Relaxed structures: Ag7AuGa2Sb

In Ag7AuGa2Sb, every Ga atom was replaced by Al, Cd or In. Each began in the structure of Ag7AuGa2Sb, and the atoms and the lattice relaxed within its symmetry.

Ag7AuGa2Sb (Cm), relaxed in r2SCAN:
{"group": "Cm", "cell": {"a": 14.625, "b": 4.182, "c": 6.744, "beta": 107.81}, "sites": [["Ag", "2a", 0.0438, 0.5, 0.7147], ["Ag", "2a", 0.1003, 0, 0.4658], ["Ag", "2a", 0.148, 0.5, 0.2122], ["Ag", "2a", 0.1831, 0, 0.9184], ["Ag", "2a", 0.3176, 0.5, 0.0823], ["Ag", "2a", 0.3527, 0, 0.7985], ["Ag", "2a", 0.4566, 0, 0.2761], ["Au", "2a", 0.3924, 0.5, 0.5312], ["Ga", "2a", 0.2227, 0.5, 0.6548], ["Ga", "2a", 0.2816, 0, 0.3521], ["Sb", "2a", 0.001, 0, 0.994]]}

Ag7AuGa2Sb (Cm), relaxed in PBEsol:
{"group": "Cm", "cell": {"a": 14.493, "b": 4.118, "c": 6.67, "beta": 107.65}, "sites": [["Ag", "2a", 0.0442, 0.5, 0.7179], ["Ag", "2a", 0.099, 0, 0.4653], ["Ag", "2a", 0.1475, 0.5, 0.2099], ["Ag", "2a", 0.1828, 0, 0.9161], ["Ag", "2a", 0.3176, 0.5, 0.0837], ["Ag", "2a", 0.3531, 0, 0.7976], ["Ag", "2a", 0.4562, 0, 0.276], ["Au", "2a", 0.3962, 0.5, 0.533], ["Ga", "2a", 0.2229, 0.5, 0.6534], ["Ga", "2a", 0.2799, 0, 0.3507], ["Sb", "2a", 0.0008, 0, 0.9964]]}

Ag7AuAl2Sb (Cm), relaxed in PBEsol:
{"group": "Cm", "cell": {"a": 14.654, "b": 4.015, "c": 6.675, "beta": 106.6}, "sites": [["Ag", "2a", 0.0451, 0.5, 0.7157], ["Ag", "2a", 0.1017, 0, 0.4661], ["Ag", "2a", 0.148, 0.5, 0.2098], ["Ag", "2a", 0.183, 0, 0.9142], ["Ag", "2a", 0.3168, 0.5, 0.083], ["Ag", "2a", 0.3539, 0, 0.8007], ["Ag", "2a", 0.4555, 0, 0.2799], ["Al", "2a", 0.2245, 0.5, 0.6496], ["Al", "2a", 0.2794, 0, 0.3533], ["Au", "2a", 0.3909, 0.5, 0.5301], ["Sb", "2a", 0.0013, 0, 0.9977]]}

Ag7AuCd2Sb (Cm), relaxed in PBEsol:
{"group": "Cm", "cell": {"a": 14.822, "b": 4.194, "c": 6.571, "beta": 105.89}, "sites": [["Ag", "2a", 0.0442, 0.5, 0.7185], ["Ag", "2a", 0.092, 0, 0.4569], ["Ag", "2a", 0.1396, 0.5, 0.1854], ["Ag", "2a", 0.1825, 0, 0.9107], ["Ag", "2a", 0.3175, 0.5, 0.0915], ["Ag", "2a", 0.3596, 0, 0.8172], ["Ag", "2a", 0.4566, 0, 0.2783], ["Au", "2a", 0.4075, 0.5, 0.5433], ["Cd", "2a", 0.2239, 0.5, 0.6423], ["Cd", "2a", 0.2768, 0, 0.3597], ["Sb", "2a", 0.4998, 0.5, 0.9963]]}

Ag7AuIn2Sb (Cm), relaxed in PBEsol:
{"group": "Cm", "cell": {"a": 15.094, "b": 4.106, "c": 6.749, "beta": 106.3}, "sites": [["Ag", "2a", 0.0434, 0.5, 0.7196], ["Ag", "2a", 0.09, 0, 0.457], ["Ag", "2a", 0.1399, 0.5, 0.1905], ["Ag", "2a", 0.1815, 0, 0.9136], ["Ag", "2a", 0.3191, 0.5, 0.0876], ["Ag", "2a", 0.3598, 0, 0.8136], ["Ag", "2a", 0.4572, 0, 0.2767], ["Au", "2a", 0.4077, 0.5, 0.5429], ["In", "2a", 0.2225, 0.5, 0.6493], ["In", "2a", 0.2789, 0, 0.3523], ["Sb", "2a", 0.0002, 0, 0.997]]}

Ag7AuCd2Sb (Cm), held on the lattice of Ag7AuGa2Sb, relaxed in r2SCAN:
{"group": "Cm", "cell": {"a": 14.627, "b": 4.182, "c": 6.743, "beta": 107.77}, "sites": [["Ag", "2a", 0.0442, 0.5, 0.718], ["Ag", "2a", 0.092, 0, 0.4572], ["Ag", "2a", 0.14, 0.5, 0.185], ["Ag", "2a", 0.1826, 0, 0.9098], ["Ag", "2a", 0.3173, 0.5, 0.0926], ["Ag", "2a", 0.3589, 0, 0.8181], ["Ag", "2a", 0.457, 0, 0.2784], ["Au", "2a", 0.4075, 0.5, 0.5425], ["Cd", "2a", 0.2238, 0.5, 0.6412], ["Cd", "2a", 0.277, 0, 0.3612], ["Sb", "2a", 0.4996, 0.5, 0.9958]]}

Ag7AuCd2Sb (Cm), held on the lattice of Ag7AuGa2Sb, relaxed in PBEsol:
{"group": "Cm", "cell": {"a": 14.487, "b": 4.117, "c": 6.673, "beta": 107.63}, "sites": [["Ag", "2a", 0.0435, 0.5, 0.722], ["Ag", "2a", 0.1404, 0.5, 0.1828], ["Ag", "2a", 0.1825, 0, 0.9084], ["Ag", "2a", 0.3177, 0.5, 0.0904], ["Ag", "2a", 0.3603, 0, 0.8151], ["Ag", "2a", 0.4082, 0.5, 0.5433], ["Ag", "2a", 0.4556, 0, 0.2806], ["Au", "2a", 0.092, 0, 0.4565], ["Cd", "2a", 0.2237, 0.5, 0.6396], ["Cd", "2a", 0.2759, 0, 0.359], ["Sb", "2a", 0.0002, 0, 0.0024]]}
